Orthorhombic Sr2Cu3S3O2 from first principles

Sr2Cu3S3O2 was derived from Sr2Cu3O5 (Immm) by replacing 60% of the O by S in an ordered pattern.

The geometry is from r2SCAN (VASP, 520 eV cutoff) under symmetry constraints. Values from PBEsol (VASP) and the machine-learned potential MACE-MPA-0 follow a separate relaxation.

Computing times, on virtual CPUs of a shared Intel Xeon server
Method | k-points | One run
r2SCAN (VASP) | 8×8×8 | 4.5 min on 12 CPUs
PBEsol (VASP) | 8×8×8 | 2.3 min on 6 CPUs
v2-sregTM (VASP) | 8×8×8 | 5.1 min on 8 CPUs
MACE-MPA-0 | n/a | under 1 s on 1 CPU
One run is the wall time to compute the 10-atom cell from scratch, at fixed geometry with those k-points, plus any analysis of its bands, orbitals and charges, which differs between methods.

A machine-learned potential finds that this structure, once disturbed, distorts and gains at least 67 meV per atom. The formation energy's elemental references include the S8 molecule. The density of states is a broadened average over interpolated bands, and can be 20% or more from the value at the Fermi level itself.

Method | Formation energy (eV/atom) | Volume per atom (Å³) | Density of states within 0.4 eV of E_F (states/eV per atom)
r2SCAN | −1.167 | 17.73 | 0.43
PBEsol | −1.044 | 16.97 | 0.47
MACE-MPA-0 | −1.045 | 17.83 | n/a

It has no band gap in r2SCAN, and the states at the Fermi level are mainly Cu d, S p and O p. The hybrid HSE06 in the program VASP has no result, as it failed a test of convergence.

At 0 K, MACE-MPA-0 finds it unstable, with imaginary vibration at the zone centre (down to 119i cm⁻¹).

The crystal is orthorhombic (Imm2). Its primitive cell in extended XYZ format, in Å:
10
Lattice="-3.7436 0 0 0 4.4999 0 1.8718 -2.25 -10.5277" pbc="T T T"
O -1.872 0 -10.449
O -1.872 0 -5.663
S -1.872 2.25 -8.226
S 0 0 -2.118
S 0 2.25 -4.737
Cu -1.872 2.25 -10.455
Cu -1.872 2.25 -5.953
Cu 0 0 -5.092
Sr -1.872 2.25 -1.84
Sr 0 0 -8.633